Computed properties of Lu2BiPO8 (C2)

Lu2BiPO8 was modelled from LuBiO4 (C2/c) by replacing 50% of the Bi by Sb in an ordered pattern, then replacing Sb by P.

Method
r2SCAN: meta-GGA DFT (our DFT code), gave the structure
HSE06: hybrid DFT (VASP), at the r2SCAN geometry
PBEsol: plane-wave DFT (our DFT code), relaxed for itself

Computing times, on virtual CPUs of a shared AMD EPYC server
Method | k-points | One run
r2SCAN (our DFT code) | 6×6×7 | 2.3 min on 1 CPU
PBEsol (our DFT code) | 6×6×7 | 94 s on 1 CPU
r2SCAN+rVV10 (our DFT code) | 6×6×7 | 2.9 min on 2 CPUs
HISS (our DFT code) | 3×3×4 | 89 s on 1 CPU
HSE06 (VASP) | 3×3×4 | not given
One run is the wall time to compute the 12-atom cell from scratch, at fixed geometry with those k-points, plus any analysis of its bands, orbitals and charges, which differs between methods.

Spin-orbit coupling is left out of the properties listed below, though the crystal holds Bi. The formation energy's elemental references include orthorhombic P.

Properties
Property | r2SCAN | HSE06 | PBEsol
Band gap (eV) | 2.00 | 3.20 | 1.45
Formation energy (eV/atom) | −2.635 | n/a | −2.476
Volume per atom (Å³) | 11.78 | n/a | 11.70
Mean static permittivity | 15.8 | n/a | 16.9
Bulk modulus (GPa) | n/a | n/a | 156
Harmonic-mean electron mass (m_e) | 0.776 | n/a | 0.662

In r2SCAN the valence edge is mainly O p; the conduction edge is mainly O p and Bi s. The hybrid HISS in our DFT code disagrees on the band gap, giving 4.06 eV.

Stability
At 0 K, r2SCAN finds no imaginary vibration at the zone centre.

Structure
The crystal is monoclinic (C2). Its primitive cell in POSCAR format:
Lu2BiPO8
1.0
3.5538 -5.5231 0.0667
3.5538 5.5231 0.0667
-3.3634 0 3.539
O Lu P Bi
8 2 1 1
Direct
0.8766 0.4536 0.6281
0.142 0.5401 0.302
0.5464 0.1234 0.8719
0.4599 0.858 0.198
0.266 0.3603 0.8847
0.8516 0.7729 0.2437
0.6397 0.734 0.6153
0.2271 0.1484 0.2563
0.8713 0.1287 0.25
0.1403 0.8597 0.75
0.3755 0.6245 0.25
0.6036 0.3964 0.75